Relaxed structures: LaSbOSe2

Films of LaSbOSe2 with (100) faces were cut to different thicknesses. Each has the bulk's composition, and bare surfaces. Indices refer to the conventional cell of the ordered crystal (P4/nmm). The in-plane lattice was held at the bulk's, and all atoms relaxed.

The (100) surface of LaSbOSe2 (P4/nmm), 4.1 Å film, relaxed in PBE (Quantum ESPRESSO):
10
Lattice="4.1017 0 0 0 14.6961 0 0 0 15.0303" pbc="T T F"
Se 2.051 4.346 5.484
Se 2.051 11.844 6.324
O 0 8.07 6.825
Sb 2.051 2.339 6.983
La 0 5.853 7.442
La 2.051 8.843 7.588
Sb 0 12.357 8.047
O 2.051 6.626 8.205
Se 0 2.853 8.706
Se 0 10.35 9.547

The (100) surface of LaSbOSe2 (P4/nmm), 6.1 Å film, relaxed in PBE (Quantum ESPRESSO):
15
Lattice="4.1017 0 0 0 14.6961 0 0 0 17.0606" pbc="T T F"
O 0 7.619 6.52
Sb 2.051 1.813 6.557
La 2.051 8.624 6.639
Se 2.051 13.129 6.606
Se 2.051 4.318 6.692
Se 0 1.401 8.53
La 0 6.099 8.53
O 2.051 7.334 8.53
Se 0 10.199 8.53
Sb 0 12.915 8.53
Se 2.051 4.318 10.369
La 2.051 8.624 10.422
Sb 2.051 1.813 10.504
O 0 7.619 10.54
Se 2.051 13.129 10.455

The (100) surface of LaSbOSe2 (P4/nmm), 8.1 Å film, relaxed in PBE (Quantum ESPRESSO):
20
Lattice="4.1017 0 0 0 14.6961 0 0 0 19.091" pbc="T T F"
Se 2.051 4.773 6.152
Sb 2.051 2.299 6.389
O 0 8.076 6.54
Se 2.051 12.463 6.652
La 2.051 9.092 6.889
Se 0 1.586 8.058
La 0 6.34 8.186
Sb 0 12.674 8.435
O 2.051 7.502 8.526
Se 0 10.182 9.058
Se 2.051 4.514 10.033
O 0 7.194 10.565
Sb 2.051 2.022 10.656
La 2.051 8.356 10.905
Se 2.051 13.11 11.033
La 0 5.604 12.202
Se 0 2.233 12.439
O 2.051 6.62 12.551
Sb 0 12.397 12.702
Se 0 9.923 12.939
